Relaxed structures: Ti5V

Superlattices of Ti5V and Ti5Cr were built with (0001) interfaces. Each has n planes of V and then n of Cr, and n was varied. Each stands free: its atoms and lattice relaxed, so the two kinds of layer share one in-plane lattice. The two pure crystals are given unstrained, in the same structure.

Ti5V (P-62m), unstable to distortion according to a learned potential, relaxed in PBEsol (Quantum ESPRESSO):
{"group": "P-62m", "cell": {"a": 4.957, "c": 4.541}, "sites": [["Ti", "2c", "1/3", "2/3", 0], ["Ti", "3g", 0, 0.319, 0.5], ["V", "1a", 0, 0, 0]]}

Ti10VCr (P-62m), 1 + 1 superlattice, spin-polarized, unstable to distortion according to a learned potential, relaxed in PBEsol (Quantum ESPRESSO):
{"group": "P-62m", "cell": {"a": 4.958, "c": 9.012}, "sites": [["Cr", "1a", 0, 0, 0], ["Ti", "2c", "1/3", "2/3", 0], ["Ti", "2d", "1/3", "2/3", 0.5], ["Ti", "6i", 0, 0.3177, 0.2488], ["V", "1b", 0, 0, 0.5]]}

Ti10VCr (P-62m), 2 + 2 superlattice, spin-polarized, unstable to distortion according to a learned potential, relaxed in r2SCAN (VASP):
{"group": "P-62m", "cell": {"a": 5.046, "c": 18.43}, "sites": [["Cr", "2e", 0, 0, 0.1248], ["Ti", "3f", 0, 0.3276, 0], ["Ti", "3g", 0, 0.3237, 0.5], ["Ti", "4h", "1/3", "2/3", 0.1253], ["Ti", "4h", "1/3", "2/3", 0.3755], ["Ti", "6i", 0, 0.3279, 0.2512], ["V", "2e", 0, 0, 0.3744]]}

Ti10VCr (P-62m), 2 + 2 superlattice, spin-polarized, unstable to distortion according to a learned potential, relaxed in PBEsol (Quantum ESPRESSO):
{"group": "P-62m", "cell": {"a": 4.961, "c": 17.997}, "sites": [["Cr", "2e", 0, 0, 0.1231], ["Ti", "3f", 0, 0.3161, 0], ["Ti", "3g", 0, 0.3176, 0.5], ["Ti", "4h", "1/3", "2/3", 0.1243], ["Ti", "4h", "1/3", "2/3", 0.3744], ["Ti", "6i", 0, 0.3175, 0.248], ["V", "2e", 0, 0, 0.3728]]}

Ti5Cr (P-62m), spin-polarized, unstable to distortion according to a learned potential, relaxed in PBEsol (Quantum ESPRESSO):
{"group": "P-62m", "cell": {"a": 4.96, "c": 4.456}, "sites": [["Cr", "1a", 0, 0, 0], ["Ti", "2c", "1/3", "2/3", 0], ["Ti", "3g", 0, 0.3152, 0.5]]}
